Relaxed structures: HfCo2

In HfCo2, every Co atom was replaced by Fe, Ni or Zn. Each began in the structure of HfCo2, and the atoms and the lattice relaxed within its symmetry.

HfFe2 (Fd-3m), spin-polarized, relaxed in PBEsol:
{"group": "Fd-3m", "origin": 2, "cell": {"a": 6.884}, "sites": [["Fe", "16c", 0, 0, 0], ["Hf", "8b", 0.125, 0.125, 0.625]]}

HfZn2 (Fd-3m), held on the lattice of HfCo2, relaxed in PBEsol:
{"group": "Fd-3m", "origin": 2, "cell": {"a": 6.77}, "sites": [["Hf", "8b", 0.125, 0.125, 0.625], ["Zn", "16c", 0, 0, 0]]}

HfZn2 (Fd-3m), held on the lattice of HfCo2, relaxed in r2SCAN:
{"group": "Fd-3m", "origin": 2, "cell": {"a": 6.89}, "sites": [["Hf", "8b", 0.125, 0.125, 0.625], ["Zn", "16c", 0, 0, 0]]}
